Relaxed structures: C20H28S4

In C20H28S4, every S atom was replaced by O, Se or Te. Each began in the structure of C20H28S4, and the atoms and the lattice relaxed within its symmetry.

C20H28S4 (P-1), relaxed in HSE06+D3 (VASP):
{"group": "P-1", "cell": {"a": 5.913, "b": 6.49, "c": 13.321, "alpha": 86.44, "beta": 83.51, "gamma": 74.64}, "sites": [["C", "2i", 0.0232, 0.5386, 0.7327], ["C", "2i", 0.059, 0.704, 0.3735], ["C", "2i", 0.0894, 0.2012, 0.9129], ["C", "2i", 0.1239, 0.5023, 0.3438], ["C", "2i", 0.1443, 0.1617, 0.6769], ["C", "2i", 0.2202, 0.326, 0.7365], ["C", "2i", 0.2935, 0.247, 0.8423], ["C", "2i", 0.3838, 0.4172, 0.8875], ["C", "2i", 0.4119, 0.522, 0.4698], ["C", "2i", 0.4947, 0.0427, 0.8319], ["H", "2i", 0.0228, 0.0763, 0.8848], ["H", "2i", 0.0583, 0.6572, 0.0763], ["H", "2i", 0.0815, 0.4233, 0.1943], ["H", "2i", 0.0923, 0.0365, 0.7258], ["H", "2i", 0.0974, 0.674, 0.7102], ["H", "2i", 0.1469, 0.1464, 0.9873], ["H", "2i", 0.2467, 0.5666, 0.8984], ["H", "2i", 0.2879, 0.0805, 0.6228], ["H", "2i", 0.3577, 0.9296, 0.2195], ["H", "2i", 0.3768, 0.3565, 0.6932], ["H", "2i", 0.4392, 0.9122, 0.8028], ["H", "2i", 0.4408, 0.011, 0.0947], ["H", "2i", 0.4461, 0.3615, 0.9611], ["H", "2i", 0.4693, 0.5473, 0.1617], ["S", "2i", 0.2189, 0.777, 0.4597], ["S", "2i", 0.3622, 0.3293, 0.3947]]}

C20H28O4 (P-1), relaxed in HSE06+D3 (VASP):
{"group": "P-1", "cell": {"a": 5.74, "b": 6.329, "c": 12.546, "alpha": 89.57, "beta": 85.52, "gamma": 71.5}, "sites": [["C", "2i", 0.0141, 0.5376, 0.7208], ["C", "2i", 0.0707, 0.7099, 0.3973], ["C", "2i", 0.0929, 0.1786, 0.8998], ["C", "2i", 0.1408, 0.5044, 0.3594], ["C", "2i", 0.1487, 0.1378, 0.6476], ["C", "2i", 0.2226, 0.3059, 0.7183], ["C", "2i", 0.302, 0.2198, 0.8291], ["C", "2i", 0.392, 0.3913, 0.8836], ["C", "2i", 0.4029, 0.5252, 0.4712], ["C", "2i", 0.4842, 0.9978, 0.1862], ["H", "2i", 0.0249, 0.0544, 0.8646], ["H", "2i", 0.0631, 0.6696, 0.0852], ["H", "2i", 0.0856, 0.4189, 0.2004], ["H", "2i", 0.0908, 0.6709, 0.6989], ["H", "2i", 0.1052, 0.0066, 0.6943], ["H", "2i", 0.1566, 0.1165, 0.9774], ["H", "2i", 0.2453, 0.5499, 0.8985], ["H", "2i", 0.2966, 0.0546, 0.5875], ["H", "2i", 0.333, 0.9745, 0.2383], ["H", "2i", 0.3842, 0.3312, 0.6757], ["H", "2i", 0.4136, 0.0574, 0.1094], ["H", "2i", 0.4582, 0.5762, 0.1658], ["H", "2i", 0.46, 0.871, 0.7779], ["H", "2i", 0.4611, 0.3308, 0.9605], ["O", "2i", 0.2297, 0.7358, 0.4698], ["O", "2i", 0.3532, 0.3754, 0.4034]]}

C20H28O4 (P-1), relaxed in r2SCAN+D3(BJ) (our DFT code):
{"group": "P-1", "cell": {"a": 5.652, "b": 6.358, "c": 12.537, "alpha": 89.68, "beta": 84.43, "gamma": 71.43}, "sites": [["C", "2i", 0.0171, 0.5382, 0.7198], ["C", "2i", 0.0657, 0.7096, 0.3988], ["C", "2i", 0.0893, 0.1821, 0.8997], ["C", "2i", 0.1373, 0.5039, 0.3606], ["C", "2i", 0.1542, 0.1375, 0.6461], ["C", "2i", 0.2287, 0.3056, 0.7169], ["C", "2i", 0.3049, 0.2208, 0.8278], ["C", "2i", 0.3958, 0.3921, 0.882], ["C", "2i", 0.4002, 0.5247, 0.4724], ["C", "2i", 0.4783, 0.9975, 0.188], ["H", "2i", 0.0215, 0.0575, 0.8651], ["H", "2i", 0.0694, 0.6662, 0.0852], ["H", "2i", 0.0872, 0.4172, 0.201], ["H", "2i", 0.0976, 0.6696, 0.6981], ["H", "2i", 0.1065, 0.009, 0.6936], ["H", "2i", 0.1521, 0.1225, 0.9773], ["H", "2i", 0.2462, 0.5502, 0.8973], ["H", "2i", 0.307, 0.0517, 0.5861], ["H", "2i", 0.3228, 0.9761, 0.241], ["H", "2i", 0.3951, 0.3287, 0.6738], ["H", "2i", 0.4091, 0.0554, 0.1112], ["H", "2i", 0.4504, 0.5773, 0.1684], ["H", "2i", 0.4639, 0.3326, 0.9588], ["H", "2i", 0.4644, 0.8724, 0.7765], ["O", "2i", 0.2247, 0.7357, 0.4716], ["O", "2i", 0.3514, 0.3744, 0.4043]]}

C20H28Se4 (P-1), relaxed in HSE06+D3 (VASP):
{"group": "P-1", "cell": {"a": 5.997, "b": 6.736, "c": 13.391, "alpha": 86.77, "beta": 82.97, "gamma": 75.86}, "sites": [["C", "2i", 0.0375, 0.5252, 0.7394], ["C", "2i", 0.0549, 0.7064, 0.365], ["C", "2i", 0.0878, 0.2105, 0.9206], ["C", "2i", 0.1097, 0.5126, 0.3363], ["C", "2i", 0.1395, 0.1632, 0.6859], ["C", "2i", 0.2233, 0.3198, 0.7434], ["C", "2i", 0.2929, 0.2465, 0.8487], ["C", "2i", 0.3925, 0.4078, 0.8913], ["C", "2i", 0.416, 0.5221, 0.4697], ["C", "2i", 0.4818, 0.0473, 0.8388], ["H", "2i", 0.0144, 0.0924, 0.8942], ["H", "2i", 0.0508, 0.6507, 0.0692], ["H", "2i", 0.0657, 0.4357, 0.1879], ["H", "2i", 0.0806, 0.047, 0.7357], ["H", "2i", 0.1173, 0.6527, 0.7165], ["H", "2i", 0.142, 0.16, 0.9947], ["H", "2i", 0.2648, 0.5538, 0.9014], ["H", "2i", 0.2786, 0.0805, 0.6322], ["H", "2i", 0.3705, 0.9311, 0.2136], ["H", "2i", 0.3797, 0.3449, 0.6989], ["H", "2i", 0.4199, 0.9228, 0.8116], ["H", "2i", 0.4512, 0.3565, 0.9646], ["H", "2i", 0.4562, 0.0028, 0.0884], ["H", "2i", 0.4594, 0.5641, 0.1587], ["Se", "2i", 0.2232, 0.7899, 0.4572], ["Se", "2i", 0.3548, 0.323, 0.3888]]}

C20H28Se4 (P-1), relaxed in rVV10 (our DFT code):
{"group": "P-1", "cell": {"a": 5.986, "b": 6.683, "c": 13.274, "alpha": 87.05, "beta": 81.75, "gamma": 76.01}, "sites": [["C", "2i", 0.0432, 0.5253, 0.7404], ["C", "2i", 0.0491, 0.7109, 0.3655], ["C", "2i", 0.0892, 0.2065, 0.9239], ["C", "2i", 0.1045, 0.514, 0.3355], ["C", "2i", 0.1463, 0.1569, 0.6845], ["C", "2i", 0.2311, 0.3163, 0.743], ["C", "2i", 0.2987, 0.2426, 0.8498], ["C", "2i", 0.3987, 0.4069, 0.8931], ["C", "2i", 0.4156, 0.5224, 0.4699], ["C", "2i", 0.4894, 0.04, 0.8388], ["H", "2i", 0.017, 0.0851, 0.8977], ["H", "2i", 0.0516, 0.6531, 0.0656], ["H", "2i", 0.0617, 0.4349, 0.1847], ["H", "2i", 0.086, 0.0389, 0.7353], ["H", "2i", 0.1246, 0.6546, 0.7168], ["H", "2i", 0.1415, 0.1577, 0.9992], ["H", "2i", 0.2699, 0.5552, 0.9036], ["H", "2i", 0.2878, 0.0731, 0.6288], ["H", "2i", 0.3582, 0.9381, 0.2139], ["H", "2i", 0.39, 0.3414, 0.697], ["H", "2i", 0.4277, 0.9148, 0.8097], ["H", "2i", 0.4497, 0.5659, 0.1583], ["H", "2i", 0.4531, 0.0112, 0.0871], ["H", "2i", 0.4544, 0.3558, 0.9675], ["Se", "2i", 0.2204, 0.7984, 0.4587], ["Se", "2i", 0.3538, 0.3185, 0.3862]]}

C20H28Se4 (P-1), relaxed in r2SCAN+D3(BJ) (our DFT code):
{"group": "P-1", "cell": {"a": 5.977, "b": 6.697, "c": 13.294, "alpha": 86.95, "beta": 82.39, "gamma": 76.11}, "sites": [["C", "2i", 0.0429, 0.5258, 0.738], ["C", "2i", 0.0501, 0.708, 0.3672], ["C", "2i", 0.0888, 0.209, 0.9203], ["C", "2i", 0.1049, 0.5128, 0.3377], ["C", "2i", 0.1446, 0.161, 0.6831], ["C", "2i", 0.2291, 0.3189, 0.7413], ["C", "2i", 0.2963, 0.2454, 0.8474], ["C", "2i", 0.3962, 0.4078, 0.8907], ["C", "2i", 0.4151, 0.5223, 0.47], ["C", "2i", 0.4852, 0.0449, 0.8369], ["H", "2i", 0.0166, 0.0891, 0.8939], ["H", "2i", 0.0503, 0.6518, 0.0694], ["H", "2i", 0.0606, 0.4349, 0.1882], ["H", "2i", 0.0843, 0.0445, 0.7335], ["H", "2i", 0.1239, 0.6538, 0.7146], ["H", "2i", 0.1423, 0.1598, 0.9948], ["H", "2i", 0.2686, 0.5545, 0.9007], ["H", "2i", 0.2844, 0.0781, 0.6285], ["H", "2i", 0.3653, 0.9333, 0.2157], ["H", "2i", 0.387, 0.3439, 0.6965], ["H", "2i", 0.4223, 0.9209, 0.8087], ["H", "2i", 0.4521, 0.3567, 0.9647], ["H", "2i", 0.4535, 0.5652, 0.1597], ["H", "2i", 0.4554, 0.0055, 0.0897], ["Se", "2i", 0.2219, 0.7927, 0.459], ["Se", "2i", 0.3529, 0.322, 0.388]]}

C20H28Se4 (P-1), held on the lattice of C20H28S4, relaxed in HSE06+D3 (VASP):
{"group": "P-1", "cell": {"a": 5.905, "b": 6.503, "c": 13.314, "alpha": 86.45, "beta": 83.44, "gamma": 74.66}, "sites": [["C", "2i", 0.0399, 0.7088, 0.3652], ["C", "2i", 0.0445, 0.5333, 0.7401], ["C", "2i", 0.0975, 0.1964, 0.9181], ["C", "2i", 0.1055, 0.5083, 0.335], ["C", "2i", 0.1677, 0.1593, 0.683], ["C", "2i", 0.241, 0.3215, 0.7443], ["C", "2i", 0.3073, 0.2399, 0.8505], ["C", "2i", 0.3974, 0.4067, 0.8981], ["C", "2i", 0.4151, 0.5221, 0.4688], ["C", "2i", 0.4934, 0.9654, 0.1589], ["H", "2i", 0.0307, 0.0742, 0.8877], ["H", "2i", 0.0487, 0.6607, 0.0723], ["H", "2i", 0.0587, 0.4265, 0.1867], ["H", "2i", 0.1196, 0.6674, 0.7161], ["H", "2i", 0.1225, 0.0289, 0.7301], ["H", "2i", 0.1479, 0.1399, 0.9933], ["H", "2i", 0.2616, 0.557, 0.9081], ["H", "2i", 0.311, 0.0854, 0.6268], ["H", "2i", 0.3444, 0.9402, 0.2104], ["H", "2i", 0.4003, 0.3517, 0.7031], ["H", "2i", 0.4296, 0.0178, 0.0854], ["H", "2i", 0.4497, 0.9042, 0.813], ["H", "2i", 0.4519, 0.5597, 0.1492], ["H", "2i", 0.4542, 0.35, 0.9723], ["Se", "2i", 0.2107, 0.7988, 0.4563], ["Se", "2i", 0.3653, 0.3152, 0.3859]]}
